Relaxed structures: Nb3Si3C5

In Nb3Si3C5, every Nb atom was replaced by Ti, Mo or Ta. Each began in the structure of Nb3Si3C5, and the atoms and the lattice relaxed within its symmetry.

Mo3Si3C5 (Cm), held on the lattice of Nb3Si3C5, relaxed in PBEsol (VASP):
{"group": "Cm", "cell": {"a": 4.508, "b": 10.064, "c": 5.526, "beta": 112.66}, "sites": [["C", "2a", 0.4514, 0, 0.4796], ["C", "4b", 0.4, 0.1529, 0.9679], ["C", "4b", 0.464, 0.2914, 0.4713], ["Mo", "2a", 0.3717, 0.5, 0.3367], ["Mo", "4b", 0.308, 0.344, 0.7679], ["Si", "2a", 0.3101, 0, 0.7722], ["Si", "4b", 0.2614, 0.1543, 0.2487]]}
